Relaxed structures: Rh4NiPdZn6

In Rh4NiPdZn6, every Pd atom was replaced by Co, Ag, Pt or Au. Each began in the structure of Rh4NiPdZn6, and the atoms and the lattice relaxed within its symmetry.

Rh4NiPdZn6 (I4/mmm), relaxed in SG4 (VASP):
{"group": "I4/mmm", "cell": {"a": 4.206, "c": 17.663}, "sites": [["Ni", "2a", 0, 0, 0], ["Pd", "2b", 0, 0, 0.5], ["Rh", "4e", 0, 0, 0.1644], ["Rh", "4e", 0, 0, 0.3342], ["Zn", "4d", 0, 0.5, 0.25], ["Zn", "8g", 0, 0.5, 0.0826]]}

Rh4CoNiZn6 (I4/mmm), spin-polarized, relaxed in PBEsol (VASP):
{"group": "I4/mmm", "cell": {"a": 4.169, "c": 17.42}, "sites": [["Co", "2b", 0, 0, 0.5], ["Ni", "2a", 0, 0, 0], ["Rh", "4e", 0, 0, 0.1627], ["Rh", "4e", 0, 0, 0.3375], ["Zn", "4d", 0, 0.5, 0.25], ["Zn", "8g", 0, 0.5, 0.0777]]}

Rh4NiAgZn6 (I4/mmm), relaxed in PBEsol (VASP):
{"group": "I4/mmm", "cell": {"a": 4.24, "c": 17.637}, "sites": [["Ag", "2b", 0, 0, 0.5], ["Ni", "2a", 0, 0, 0], ["Rh", "4e", 0, 0, 0.1644], ["Rh", "4e", 0, 0, 0.3338], ["Zn", "4d", 0, 0.5, 0.25], ["Zn", "8g", 0, 0.5, 0.085]]}

Rh4NiPtZn6 (I4/mmm), relaxed in PBEsol (VASP):
{"group": "I4/mmm", "cell": {"a": 4.207, "c": 17.713}, "sites": [["Ni", "2a", 0, 0, 0], ["Pt", "2b", 0, 0, 0.5], ["Rh", "4e", 0, 0, 0.1652], ["Rh", "4e", 0, 0, 0.3342], ["Zn", "4d", 0, 0.5, 0.25], ["Zn", "8g", 0, 0.5, 0.0833]]}

Rh4NiAuZn6 (I4/mmm), relaxed in PBEsol (VASP):
{"group": "I4/mmm", "cell": {"a": 4.244, "c": 17.659}, "sites": [["Au", "2b", 0, 0, 0.5], ["Ni", "2a", 0, 0, 0], ["Rh", "4e", 0, 0, 0.1654], ["Rh", "4e", 0, 0, 0.3337], ["Zn", "4d", 0, 0.5, 0.25], ["Zn", "8g", 0, 0.5, 0.0855]]}

Rh4NiAuZn6 (I4/mmm), relaxed in SG4 (VASP):
{"group": "I4/mmm", "cell": {"a": 4.244, "c": 17.664}, "sites": [["Au", "2b", 0, 0, 0.5], ["Ni", "2a", 0, 0, 0], ["Rh", "4e", 0, 0, 0.1654], ["Rh", "4e", 0, 0, 0.3337], ["Zn", "4d", 0, 0.5, 0.25], ["Zn", "8g", 0, 0.5, 0.0854]]}
